Crystal record: Pt2FeVO6 (C2/c)

The starting structure is that of FeGeO3 (C2/c), with the Fe on one of its sites replaced by V, and Ge replaced by Pt.

Method
VASP relaxed the atoms and the lattice in PBE+U, with PBE PAW potentials (O, V_pv, Fe_pv, Pt), a 520 eV cutoff, Gaussian smearing of 0.05 eV, U = 3.25 eV on V d, U = 5.3 eV on Fe d and 4×4×5 k-points along the computed cell's own vectors. r2SCAN was run once at that geometry, with no U, from the same starting spins. The spins are collinear and spin–orbit coupling is left out, so no moment has an orbital part. An atom's moment is the part within a sphere round it, so the atoms' moments needn't add up to the cell's. In a test, such moments on V to Ni lay typically 0.2 to 0.4 μB from measured ordered moments. In a test, a search of spin orders like the one below ended with antiparallel spins for three in four known antiferromagnets, and with parallel ones for seven in eight ferromagnets.

Computing times, on virtual CPUs of a shared Intel Xeon server
Method | k-points | Work | Runs | Total CPU time
PBE+U (VASP) | 4×4×5 | 1 cell of 20 atoms, relaxed | 30 | 16 h
r2SCAN (VASP) | 4×4×5 | 1 cell of 20 atoms, fixed geometry | 1 | 55 min
A total includes any relaxation, mostly from another method's geometry, and further runs for band edges, spin states, other properties or references, whose cells and meshes can differ.

The atoms moved far, or the cell changed much in shape, as it relaxed. So its bonds may not be those of the starting structure. In a metal, r2SCAN tends to overstate moments. The PBE+U formation energy is against the pure elements, each relaxed by the same method but with no U on V or Fe. It includes the fitted corrections of Wang et al. (2021) that the Materials Project uses: −0.687 eV for each O, −1.700 eV for each V and −2.256 eV for each Fe. In a test on known compounds, such values lay typically 0.05 eV per atom from measured enthalpies, and over 0.18 in one case of ten. It doesn't show whether the crystal is stable against other compounds.

Structure
The crystal is monoclinic (C2/c). Its 20-atom cell in POSCAR format:
Pt2FeVO6
1.0
4.8934 -4.8218 0.4613
4.8934 4.8218 0.4613
-0.6084 0 4.8391
O V Fe Pt
12 2 2 4
Direct
0.8427 0.9445 0.9487
0.0555 0.1573 0.5513
0.1573 0.0555 0.0513
0.9445 0.8427 0.4487
0.3514 0.857 0.5035
0.143 0.6486 0.9965
0.6486 0.143 0.4965
0.857 0.3514 0.0035
0.5605 0.6664 0.9469
0.3336 0.4395 0.5531
0.4395 0.3336 0.0531
0.6664 0.5605 0.4469
0.1105 0.8895 0.75
0.8895 0.1105 0.25
0.5984 0.4016 0.75
0.4016 0.5984 0.25
0.5946 0.9055 0.7498
0.0945 0.4054 0.7502
0.4054 0.0945 0.2502
0.9055 0.5946 0.2498

Spin moments in μB, in the same order of atoms:
PBE+U: 0.06 0.06 −0.06 −0.06 −0.04 −0.04 0.04 0.04 0.01 0.01 −0.01 −0.01 1.16 −1.16 4.21 −4.21 0.01 0.01 −0.01 −0.01
r2SCAN: 0.06 0.06 −0.06 −0.06 −0.05 −0.05 0.05 0.05 0.02 0.02 −0.02 −0.02 1.10 −1.10 3.95 −3.95 0.02 0.02 −0.02 −0.02

Results
Property | Method and value
Net spin moment of the 20-atom cell | PBE+U gives 0.00 μB, r2SCAN gives 0.00 μB
Formation energy | PBE+U gives −1.373 eV/atom
Volume | PBE+U gives 11.55 Å³ per atom

In PBE+U the state given has antiparallel spins that cancel, and no gap or one of under 0.1 eV. Its spins started with sizes of 3 μB on V and 5 μB on Fe. The crystal was first relaxed from a start with parallel spins, and two other patterns of signs were then tried at that geometry. The lower lay 26 meV per atom of Fe or V below the first state, so it was relaxed in its turn and is the one given. The first had parallel spins, with a net moment of 10.39 μB for this cell. An order that wasn't tried may lie lower. The relaxation kept the symmetry of the atoms and their starting spins. Any distortions of under 0.02 Å were then averaged out.